Crystal record: Ag2LaNdO4 (I-4m2)

This crystal was modelled from Na2LaNdO4 (I-4m2; itself made from NaNdO2 by substitution) by replacing Na by Ag.

VASP relaxed the cell in PBEsol, with PBE PAW potentials (O, Ag, La, Nd), a 520 eV cutoff, Gaussian smearing of 0.1 eV. A copy was also relaxed with the machine-learned potential MACE-MPA-0.

Computing times, on virtual CPUs of a shared server
Method | k-points | One run
PBEsol (VASP) | 8×8×8 | 2.7 min on 12 CPUs
MACE-MPA-0 | n/a | under 1 s on 1 CPU
One run is the wall time to compute the 8-atom cell from scratch, at fixed geometry with those k-points, plus any analysis of its bands, orbitals and charges, which differs between methods.

A machine-learned potential finds that this structure, once disturbed, distorts and gains at least 45 meV per atom. The density of states is a broadened average over interpolated bands, and can be 20% or more from the value at the Fermi level itself. The orbitals' densities at the program's own Fermi level add up to more than the PBEsol density of states. Two such values in three are over 10% too low, and some by half. PBEsol often misses the gap of magnetic compounds like this one. PBEsol: Without U the 4f levels lie too near the Fermi level. The spins were started parallel, and another order may lie lower.

The crystal is tetragonal (I-4m2). Its primitive cell in JSON:
{"lattice_angstrom": [[3.2553, 0.0, -3.2553], [-3.2553, 0.0, -3.2553], [3.2553, 5.9138, 0.0]], "species": ["O", "O", "O", "O", "Ag", "Ag", "La", "Nd"], "fractional": [[0.2089, 0.7911, 0.5822], [0.4481, 0.0519, 0.1038], [0.7911, 0.2089, 0.4178], [0.0519, 0.4481, 0.8962], [0.75, 0.75, 0.5], [0.5, 0.5, 0.0], [0.0, 0.0, 0.0], [0.25, 0.25, 0.5]]}

Formation energy (eV/atom): PBEsol gives −2.155, MACE-MPA-0 gives −2.218
Spin moment per atom (μB): PBEsol gives 0.36
Volume per atom (Å³): PBEsol gives 15.67, MACE-MPA-0 gives 16.63
Density of states at E_F (states/eV per atom): PBEsol gives 0.29

It has no band gap in PBEsol, and the states at the Fermi level are mainly Nd f.

At 0 K, MACE-MPA-0 finds it unstable, with imaginary vibration at the zone centre (down to 30i cm⁻¹).